Tetragonal TaZr4Zn3 from first principles

TaZr4Zn3 was derived from HfZr4Zn3 (P4/mmm) by replacing Hf by Ta.

We optimised the atoms and lattice with plane-wave PBEsol in our DFT code, keeping the symmetry. We then ran the hybrid HSE06 (our DFT code) on the result. For comparison we relaxed it with the machine-learned potential PET-OMat-S and r2SCAN-L (VASP).

Computing times, on virtual CPUs of a shared AMD EPYC server
Method | k-points | One run
PBEsol (our DFT code) | 11×11×2 | 32 s on 1 CPU
r2SCAN-L (VASP) | 11×11×2 | not given
r2SCAN (GPAW) | 11×11×2 | not given
HSE06 (our DFT code) | 9×9×2 | 42 s on 4 CPUs
PET-OMat-S | n/a | under 1 s on 1 CPU
One run is the wall time to compute the 8-atom cell from scratch, at fixed geometry with those k-points, plus any analysis of its bands, orbitals and charges, which differs between methods.

The cell's proportions changed by 25% as it relaxed. HSE06 tends to make a metal's bands too wide and its moments too large, so a GGA is often nearer to measurement. r2SCAN-L is an orbital-free form of r2SCAN, which takes the density's Laplacian in place of the kinetic energy density. The density of states is a broadened average over interpolated bands, and can be 20% or more from the value at the Fermi level itself. The k-mesh alone can make changes of about 3% in the density of states, so its trend here is hardly resolved.

The crystal is tetragonal (P4/mmm). Its primitive cell in POSCAR format:
TaZr4Zn3
1.0
3.3438 0 0
0 3.3438 0
0 0 13.1701
Zn Zr Ta
3 4 1
Direct
0 0 0.5
0 0 0.2534
0 0 0.7466
0.5 0.5 0.1286
0.5 0.5 0.8714
0.5 0.5 0.3764
0.5 0.5 0.6236
0 0 0

Property | Method and value
Formation energy (eV/atom) | PBEsol gives −0.186, PET-OMat-S gives −0.177, r2SCAN-L gives −0.178
Volume per atom (Å³) | PBEsol gives 18.41, PET-OMat-S gives 19.17, r2SCAN-L gives 19.08
Bulk modulus (GPa) | PBEsol gives 119
Density of states at E_F (states/eV per atom) | PBEsol gives 0.74, HSE06 gives 0.65, r2SCAN-L gives 0.83
Shear modulus (GPa) | PBEsol gives 33
Highest phonon at Γ (cm⁻¹) | PBEsol gives 194, PET-OMat-S gives 190

It has no band gap in PBEsol, and the states at the Fermi level are mainly Zr d and Ta d. It has none in HSE06 either.

At 0 K, PBEsol finds an imaginary vibration in a supercell of 256 atoms, which may only come from too few k-points, though PBEsol in the program VASP finds no imaginary vibration at the zone centre.